Computed properties of CoRh2CuAl4 (R3m)

This crystal was modelled from RuRh2CuAl4 (R3m; itself made from RuAl by substitution) by replacing Ru by Co.

Method
PBEsol: plane-wave DFT (VASP), gave the structure
PET-OMat-S: machine-learned potential, relaxed for itself

Computing times, on virtual CPUs of a shared server
Method | k-points | One run
PBEsol (VASP) | 10×10×10 | not given
MS2 (GPAW) | 10×10×10 | 17 min on 8 CPUs
PET-OMat-S | n/a | under 1 s on 1 CPU
One run is the wall time to compute the 8-atom cell from scratch, at fixed geometry with those k-points, plus any analysis of its bands, orbitals and charges, which differs between methods.

The density of states is a broadened average over interpolated bands, and can be 20% or more from the value at the Fermi level itself. The properties listed below are for a state with no moment on Co.

Properties
Method | Formation energy (eV/atom) | Volume per atom (Å³) | Bulk modulus (GPa) | Density of states at E_F (states/eV per atom)
PBEsol | −0.731 | 12.67 | n/a | 0.47
PET-OMat-S | −0.715 | 13.04 | 163 | n/a

It has no band gap in PBEsol.

Stability
At 0 K, PET-OMat-S finds no imaginary vibration in a supercell of 32 atoms.

Structure
Trigonal, R3m (No. 160, hexagonal axes), with a = 4.147 Å, c = 20.428 Å
Al 3a (0, 0, 0.0033), 3a (0, 0, 0.7517), 3a (0, 0, 0.4973), 3a (0, 0, 0.2477)
Cu 3a (0, 0, 0.3745)
Co 3a (0, 0, 0.1260)
Rh 3a (0, 0, 0.8743), 3a (0, 0, 0.6252)